Relaxed structures: PtNi7

A uniaxial stress strained PtNi7 along [11-20]. Positive strain is tensile. The atoms and the rest of the lattice relaxed, so that the only stress is the imposed one.

PtNi7 (P-6m2), spin-polarized, relaxed in HSE06 (doubtful):
{"group": "P-6m2", "cell": {"a": 5.197, "c": 4.234}, "sites": [["Ni", "1d", "1/3", "2/3", 0.5], ["Ni", "3j", 0.5016, 0.0032, 0], ["Ni", "3k", 0.342, 0.171, 0.5], ["Pt", "1a", 0, 0, 0]]}

PtNi7 (P-6m2), +0.5% uniaxial strain along [11-20], spin-polarized, relaxed in PBEsol:
{"group": "Amm2", "cell": {"a": 4.09, "b": 5.028, "c": 8.65}, "sites": [["Ni", "2a", 0, 0, 0.5], ["Ni", "2b", 0.5, 0, 0.3328], ["Ni", "2b", 0.5, 0, 0.8288], ["Ni", "4d", 0, 0.2497, 0.2505], ["Ni", "4e", 0.5, 0.2431, 0.5851], ["Pt", "2a", 0, 0, 0.0005]]}

PtNi7 (P-6m2), +1% uniaxial strain along [11-20], spin-polarized, relaxed in PBEsol:
{"group": "Amm2", "cell": {"a": 4.084, "b": 5.053, "c": 8.634}, "sites": [["Ni", "2a", 0, 0, 0.5003], ["Ni", "2b", 0.5, 0, 0.3323], ["Ni", "2b", 0.5, 0, 0.8286], ["Ni", "4d", 0, 0.2498, 0.2509], ["Ni", "4e", 0.5, 0.2427, 0.5847], ["Pt", "2a", 0, 0, 0.001]]}

PtNi7 (P-6m2), +1.5% uniaxial strain along [11-20], spin-polarized, relaxed in PBEsol:
{"group": "Amm2", "cell": {"a": 4.078, "b": 5.078, "c": 8.618}, "sites": [["Ni", "2a", 0, 0, 0.5006], ["Ni", "2b", 0.5, 0, 0.3317], ["Ni", "2b", 0.5, 0, 0.8283], ["Ni", "4d", 0, 0.2499, 0.2513], ["Ni", "4e", 0.5, 0.2422, 0.5842], ["Pt", "2a", 0, 0, 0.0015]]}

PtNi7 (P-6m2), +1.5% uniaxial strain along [11-20], other dimensions held, spin-polarized, relaxed in PBEsol:
{"group": "Amm2", "cell": {"a": 4.095, "b": 5.078, "c": 8.666}, "sites": [["Ni", "2a", 0, 0, 0.5004], ["Ni", "2b", 0.5, 0, 0.3322], ["Ni", "2b", 0.5, 0, 0.8286], ["Ni", "4d", 0, 0.2498, 0.251], ["Ni", "4e", 0.5, 0.2426, 0.5846], ["Pt", "2a", 0, 0, 0.0011]]}
